Relaxed structures: RaF2

In RaF2, a fraction x of the Ra atoms was replaced by Ba. Every composition used one cell of 12 atoms with 4 of these sites, and the atoms and the lattice relaxed.

RaF2 (Fm-3m), relaxed in r2SCAN-L (VASP):
{"group": "Fm-3m", "cell": {"a": 6.375}, "sites": [["F", "8c", 0.25, 0.25, 0.25], ["Ra", "4a", 0, 0, 0]]}

RaF2 (Fm-3m), relaxed in r2SCAN0 (our DFT code):
{"group": "Fm-3m", "cell": {"a": 6.369}, "sites": [["F", "8c", 0.25, 0.25, 0.25], ["Ra", "4a", 0, 0, 0]]}

BaRa3F8 (Pm-3m), relaxed in r2SCAN-L (VASP):
{"group": "Pm-3m", "cell": {"a": 6.324}, "sites": [["Ba", "1a", 0, 0, 0], ["F", "8g", 0.2462, 0.2462, 0.2462], ["Ra", "3c", 0, 0.5, 0.5]]}

BaRa3F8 (Pm-3m), relaxed in r2SCAN+SOC (our DFT code):
{"group": "Pm-3m", "cell": {"a": 6.338}, "sites": [["Ba", "1a", 0, 0, 0], ["F", "8g", 0.2465, 0.2465, 0.2465], ["Ra", "3c", 0, 0.5, 0.5]]}

Ba3RaF8 (Pm-3m), relaxed in r2SCAN-L (VASP):
{"group": "Pm-3m", "cell": {"a": 6.221}, "sites": [["Ba", "3d", 0, 0, 0.5], ["F", "8g", 0.2464, 0.2464, 0.2464], ["Ra", "1b", 0.5, 0.5, 0.5]]}

Ba3RaF8 (Pm-3m), relaxed in r2SCAN+SOC (our DFT code):
{"group": "Pm-3m", "cell": {"a": 6.242}, "sites": [["Ba", "3d", 0, 0, 0.5], ["F", "8g", 0.2465, 0.2465, 0.2465], ["Ra", "1b", 0.5, 0.5, 0.5]]}

BaF2 (Fm-3m), relaxed in r2SCAN-L (VASP):
{"group": "Fm-3m", "cell": {"a": 6.17}, "sites": [["Ba", "4a", 0, 0, 0], ["F", "8c", 0.25, 0.25, 0.25]]}

BaF2 (Fm-3m), relaxed in r2SCAN+SOC (our DFT code):
{"group": "Fm-3m", "cell": {"a": 6.194}, "sites": [["Ba", "4a", 0, 0, 0], ["F", "8c", 0.25, 0.25, 0.25]]}

BaF2 (Fm-3m), relaxed in r2SCAN0 (our DFT code):
{"group": "Fm-3m", "cell": {"a": 6.175}, "sites": [["Ba", "4a", 0, 0, 0], ["F", "8c", 0.25, 0.25, 0.25]]}
